Computed properties of ScSb2 (I4/mcm)

ScSb2 was built from HfSb2 (I4/mcm) by replacing Hf by Sc.

How was it computed?
We optimised the atoms and lattice with plane-wave r2SCAN in our DFT code, keeping the symmetry. For comparison we relaxed it with the hybrid HSEsol (our DFT code).

Computing times, on virtual CPUs of a shared AMD EPYC server
Method | k-points | One run
r2SCAN (our DFT code) | 9×9×9 | 59 s on 1 CPU
MS-B86bl (VASP) | 9×9×9 | not given
HSEsol (our DFT code) | 7×7×7 | 45 s on 6 CPUs
One run is the wall time to compute the 6-atom cell from scratch, at fixed geometry with those k-points, plus any analysis of its bands, orbitals and charges, which differs between methods.

A machine-learned potential finds that this structure, once disturbed, distorts and gains at least 15 meV per atom. The plasma energy is the unscreened one, from the bands' slopes on the Fermi surface, which was sampled on a fine grid of its own, and not on the k-mesh. It is not the plasmon's energy, which is shifted by transitions between bands. Among metals that have been measured, Drude fits to optical data mostly come within 10% of such values for simple and noble metals. They are up to about 40% lower for transition metals and their compounds, and lower still for strongly correlated ones. The mean over directions is a root mean square, and can be far from the value in any one direction: here the values in the basal plane and along c differ by a factor of up to 1.8. The product ρλ of resistivity and mean free path follows from the Fermi surface alone, which was sampled on a fine grid of its own, and not on the k-mesh. It assumes one mean free path λ for all electrons, and gives neither ρ nor λ by itself. The smaller it is, the less resistivity a thin film's or wire's surfaces add. As a guide to real films it is rough: among metals that have been measured, fits to resistivity against thickness match it for some, and are larger for most, at times tenfold. The mean over directions is a harmonic one, and can be far from the value in any one direction: here the values in the basal plane and along c differ by a factor of up to 2.7. HSEsol tends to make a metal's bands too wide and its moments too large, so a GGA is often nearer to measurement. HSEsol is HSE06's screened hybrid on PBEsol in place of PBE.

What does the calculation predict?
Property | r2SCAN | HSEsol
Formation energy (eV/atom) | −0.598 | n/a
Volume per atom (Å³) | 25.03 | 23.89
Drude plasma energy (mean over directions), in eV | 4.07 | n/a
Resistivity times mean free path, ρλ (mean over directions), in 10⁻¹⁶ Ω m² | 16.5 | n/a

It has no band gap in r2SCAN, and the states at the Fermi level are mainly Sb p and Sc d. It has none in HSEsol either.

What is known of its stability?
At 0 K, r2SCAN finds no imaginary vibration at the zone centre.

Where are the atoms?
Tetragonal, I4/mcm (No. 140), with a = 6.788 Å, c = 6.518 Å
Sb 8h (0.353, 0.147, 0)
Sc 4a (0, 0, 1/4)